Relaxed structures: HfTi5N6

Biaxial strain was applied to HfTi5N6 in the (100) plane. Positive strain is tensile. The atoms and the rest of the lattice relaxed, so that the only stress is the imposed one.

HfTi5N6 (P-1), -2.4% biaxial strain in the (100) plane, relaxed in r2SCAN:
{"group": "P-1", "cell": {"a": 2.963, "b": 5.923, "c": 6.846, "alpha": 102.56, "beta": 102.46, "gamma": 90.0}, "sites": [["Hf", "1d", 0.5, 0, 0], ["N", "2i", 0.0004, 0.2595, 0.0008], ["N", "2i", 0.3321, 0.9161, 0.6642], ["N", "2i", 0.3349, 0.4174, 0.6699], ["Ti", "1e", 0.5, 0.5, 0], ["Ti", "2i", 0.1718, 0.8313, 0.3438], ["Ti", "2i", 0.1726, 0.3408, 0.345]]}

HfTi5N6 (P-1), -2.4% biaxial strain in the (100) plane, relaxed in PBE (doubtful: it relaxed to a cell whose proportions differ from the given one's by over 8%):
{"group": "P-1", "cell": {"a": 2.974, "b": 5.944, "c": 6.871, "alpha": 77.44, "beta": 77.54, "gamma": 90.0}, "sites": [["Hf", "1d", 0.5, 0, 0], ["N", "2i", 0.0004, 0.2602, 0.9991], ["N", "2i", 0.3317, 0.9159, 0.3366], ["N", "2i", 0.3346, 0.4173, 0.3307], ["Ti", "1e", 0.5, 0.5, 0], ["Ti", "2i", 0.1715, 0.8312, 0.6568], ["Ti", "2i", 0.1722, 0.3406, 0.6558]]}

HfTi5N6 (P-1), -1.2% biaxial strain in the (100) plane, relaxed in r2SCAN:
{"group": "P-1", "cell": {"a": 3.0, "b": 5.996, "c": 6.822, "alpha": 102.77, "beta": 102.67, "gamma": 90.0}, "sites": [["Hf", "1d", 0.5, 0, 0], ["N", "2i", 0.0003, 0.2585, 0.0007], ["N", "2i", 0.3318, 0.9159, 0.6635], ["N", "2i", 0.3349, 0.4173, 0.6698], ["Ti", "1e", 0.5, 0.5, 0], ["Ti", "2i", 0.1714, 0.8302, 0.3431], ["Ti", "2i", 0.1723, 0.3416, 0.3443]]}

HfTi5N6 (P-1), -1.2% biaxial strain in the (100) plane, relaxed in PBE (doubtful: it relaxed to a cell whose proportions differ from the given one's by over 8%):
{"group": "P-1", "cell": {"a": 3.011, "b": 6.017, "c": 6.847, "alpha": 77.24, "beta": 77.33, "gamma": 90.0}, "sites": [["Hf", "1d", 0.5, 0, 0], ["N", "2i", 0.0004, 0.2593, 0.9992], ["N", "2i", 0.3315, 0.9157, 0.3371], ["N", "2i", 0.3346, 0.4173, 0.3307], ["Ti", "1e", 0.5, 0.5, 0], ["Ti", "2i", 0.1712, 0.8301, 0.6573], ["Ti", "2i", 0.1719, 0.3414, 0.6563]]}

HfTi5N6 (P-1), +1.2% biaxial strain in the (100) plane, relaxed in r2SCAN:
{"group": "P-1", "cell": {"a": 3.073, "b": 6.142, "c": 6.771, "alpha": 103.17, "beta": 103.11, "gamma": 90.0}, "sites": [["Hf", "1d", 0.5, 0, 0], ["N", "2i", 0.0002, 0.2562, 0.0004], ["N", "2i", 0.331, 0.9156, 0.6619], ["N", "2i", 0.3347, 0.4169, 0.6693], ["Ti", "1e", 0.5, 0.5, 0], ["Ti", "2i", 0.171, 0.8263, 0.342], ["Ti", "2i", 0.1712, 0.3446, 0.3426]]}

HfTi5N6 (P-1), +1.2% biaxial strain in the (100) plane, relaxed in PBE (doubtful: it relaxed to a cell whose proportions differ from the given one's by over 8%):
{"group": "P-1", "cell": {"a": 3.084, "b": 6.163, "c": 6.796, "alpha": 76.84, "beta": 76.89, "gamma": 90.0}, "sites": [["Hf", "1d", 0.5, 0, 0], ["N", "2i", 0.0003, 0.257, 0.9994], ["N", "2i", 0.3307, 0.9154, 0.3387], ["N", "2i", 0.3345, 0.417, 0.3311], ["Ti", "1e", 0.5, 0.5, 0], ["Ti", "2i", 0.1709, 0.8264, 0.6583], ["Ti", "2i", 0.1711, 0.3443, 0.6578]]}

HfTi5N6 (P-1), +2.4% biaxial strain in the (100) plane, relaxed in r2SCAN:
{"group": "P-1", "cell": {"a": 3.109, "b": 6.214, "c": 6.746, "alpha": 103.37, "beta": 103.32, "gamma": 90.0}, "sites": [["Hf", "1d", 0.5, 0, 0], ["N", "2i", 0.0002, 0.2547, 0.0001], ["N", "2i", 0.3305, 0.9155, 0.661], ["N", "2i", 0.3344, 0.4167, 0.6688], ["Ti", "1e", 0.5, 0.5, 0], ["Ti", "2i", 0.1702, 0.3466, 0.3415], ["Ti", "2i", 0.1713, 0.8237, 0.3414]]}

HfTi5N6 (P-1), +2.4% biaxial strain in the (100) plane, relaxed in PBE (doubtful: it relaxed to a cell whose proportions differ from the given one's by over 8%):
{"group": "P-1", "cell": {"a": 3.12, "b": 6.236, "c": 6.771, "alpha": 103.35, "beta": 103.32, "gamma": 90.0}, "sites": [["Hf", "1d", 0.5, 0, 0], ["N", "2i", 0.0001, 0.2556, 0.0003], ["N", "2i", 0.3302, 0.9152, 0.6604], ["N", "2i", 0.3342, 0.4167, 0.6685], ["Ti", "1e", 0.5, 0.5, 0], ["Ti", "2i", 0.1702, 0.8238, 0.3412], ["Ti", "2i", 0.171, 0.3464, 0.3412]]}

HfTi5N6 (P-1), +2.4% biaxial strain in the (100) plane, other dimensions held, relaxed in r2SCAN:
{"group": "P-1", "cell": {"a": 3.109, "b": 6.214, "c": 6.815, "alpha": 103.26, "beta": 103.17, "gamma": 90.0}, "sites": [["Hf", "1d", 0.5, 0, 0], ["N", "2i", 0.0001, 0.2549, 0.0002], ["N", "2i", 0.3309, 0.9156, 0.6617], ["N", "2i", 0.3345, 0.4167, 0.669], ["Ti", "1e", 0.5, 0.5, 0], ["Ti", "2i", 0.171, 0.3462, 0.3426], ["Ti", "2i", 0.1716, 0.8248, 0.3427]]}

HfTi5N6 (P-1), +2.4% biaxial strain in the (100) plane, other dimensions held, relaxed in PBE (doubtful: it relaxed to a cell whose proportions differ from the given one's by over 8%):
{"group": "P-1", "cell": {"a": 3.12, "b": 6.236, "c": 6.839, "alpha": 76.75, "beta": 76.83, "gamma": 90.0}, "sites": [["Hf", "1d", 0.5, 0, 0], ["N", "2i", 0.0002, 0.2558, 0.9996], ["N", "2i", 0.3306, 0.9154, 0.3388], ["N", "2i", 0.3344, 0.4168, 0.3313], ["Ti", "1e", 0.5, 0.5, 0], ["Ti", "2i", 0.1709, 0.346, 0.6578], ["Ti", "2i", 0.1714, 0.8248, 0.6576]]}
